Relaxed structures: NbWSe4

In a sheet of NbWSe4, a fraction x of the Se atoms was replaced by Te. Every composition used one cell of 12 atoms with 8 of these sites, and the atoms and the in-plane lattice relaxed.

A sheet of Nb2W2Te3Se5, relaxed in PBEsol (VASP):
12
Lattice="5.8369 3.3724 0 -5.8652 3.4217 0 0 0 16.5485" pbc="T T F"
Te 0.977 1.685 6.262
Te 3.843 3.395 6.433
Se -1.973 3.421 6.653
Se 0.976 5.088 6.672
Nb 0.07 0.066 8.311
W 2.821 1.632 8.289
W -2.939 1.767 8.287
Nb 0.03 3.313 8.305
Se -1.977 3.44 9.943
Se 3.85 3.36 9.869
Se 1.004 1.684 10.041
Te 0.978 5.086 10.226

A sheet of Nb2W2Te3Se5, relaxed in PBE (CP2K):
12
Lattice="6.0368 3.4871 0 -6.0349 3.4842 0 0 0 16.5485" pbc="T T F"
Te 1.021 1.737 6.286
Te 3.986 3.49 6.441
Se -2.029 3.494 6.648
Se 1.041 5.227 6.689
Nb 0.068 0.054 8.307
W -3.027 1.823 8.299
Nb 0.026 3.43 8.308
W -3.095 5.152 8.281
Se 3.976 3.467 9.843
Se -2.028 3.506 9.949
Se 1.049 1.741 9.997
Te 1.034 5.222 10.242

A sheet of NbWTe2Se2, relaxed in PBEsol (VASP):
12
Lattice="5.9426 3.3735 0 -5.9426 3.3735 0 0 0 16.587" pbc="T T F"
Te -1.989 3.374 6.42
Te 3.953 3.374 6.42
Se 0.999 1.687 6.601
Se 0.999 5.06 6.601
W 2.882 1.687 8.299
Nb -5.877 3.374 8.28
Nb 0.066 3.374 8.28
W 2.882 5.06 8.299
Se -1.997 3.374 9.872
Se 3.945 3.374 9.872
Te 1.03 1.687 10.29
Te 1.03 5.06 10.29

A sheet of NbWTe2Se2, relaxed in PBE (CP2K):
12
Lattice="6.0748 3.5235 0 -6.0748 3.5235 0 0 0 16.587" pbc="T T F"
Te -2.048 3.524 6.42
Te 4.027 3.524 6.42
Se 1.032 1.762 6.641
Se 1.032 5.285 6.641
W 2.965 1.762 8.288
Nb -6 3.524 8.292
Nb 0.075 3.524 8.292
W 2.965 5.285 8.288
Se -2.053 3.524 9.848
Se 4.021 3.524 9.848
Te 1.042 1.762 10.271
Te 1.042 5.285 10.271

A sheet of NbWTe3Se, relaxed in PBEsol (VASP):
12
Lattice="5.9774 3.4669 0 -5.9774 3.4669 0 0 0 16.6638" pbc="T T F"
Te 1.022 1.736 6.397
Te 1.022 5.198 6.397
Te 3.968 3.467 6.484
Se -2.018 3.467 6.772
W 2.919 1.733 8.332
Nb -5.917 3.467 8.327
Nb 0.06 3.467 8.337
W 2.919 5.2 8.332
Se 3.959 3.467 9.892
Te -2.009 3.467 10.18
Te 1.022 1.731 10.267
Te 1.022 5.203 10.267

A sheet of NbWTe3Se, relaxed in PBE (CP2K):
12
Lattice="6.1697 3.5645 0 -6.1697 3.5645 0 0 0 16.6638" pbc="T T F"
Te 1.058 1.783 6.408
Te 1.058 5.346 6.408
Te 4.091 3.565 6.471
Se -2.091 3.565 6.785
W 3.033 1.782 8.332
Nb -6.12 3.565 8.323
Nb 0.05 3.565 8.341
W 3.033 5.347 8.332
Se 4.079 3.565 9.879
Te -2.079 3.565 10.193
Te 1.058 1.782 10.255
Te 1.058 5.348 10.255
